Relaxed structures: NiFe

In NiFe, every Fe atom was replaced by Mn, Ru or W. Each began in the structure of NiFe, and the atoms and the lattice relaxed within its symmetry.

NiFe (Pmm2), spin-polarized, relaxed in PBEsol (GPAW):
{"group": "Pmm2", "cell": {"a": 2.49, "b": 3.457, "c": 7.608}, "sites": [["Fe", "1a", 0, 0, 0.659], ["Fe", "1d", 0.5, 0.5, 0.1726], ["Fe", "1d", 0.5, 0.5, 0.835], ["Ni", "1a", 0, 0, 0.0014], ["Ni", "1a", 0, 0, 0.3323], ["Ni", "1d", 0.5, 0.5, 0.4997]]}

NiRu (Pmm2), relaxed in PBEsol (GPAW) (doubtful):
{"group": "Pmm2", "cell": {"a": 2.609, "b": 3.606, "c": 7.62}, "sites": [["Ni", "1a", 0, 0, 0.0088], ["Ni", "1a", 0, 0, 0.3342], ["Ni", "1d", 0.5, 0.5, 0.4929], ["Ru", "1a", 0, 0, 0.6643], ["Ru", "1d", 0.5, 0.5, 0.1677], ["Ru", "1d", 0.5, 0.5, 0.8321]]}

NiRu (Pmm2), held on the lattice of NiFe, relaxed in PBEsol (GPAW):
{"group": "Pmm2", "cell": {"a": 2.49, "b": 3.457, "c": 7.608}, "sites": [["Ni", "1a", 0, 0, 0.0078], ["Ni", "1a", 0, 0, 0.3361], ["Ni", "1d", 0.5, 0.5, 0.4918], ["Ru", "1a", 0, 0, 0.6618], ["Ru", "1d", 0.5, 0.5, 0.1687], ["Ru", "1d", 0.5, 0.5, 0.8338]]}
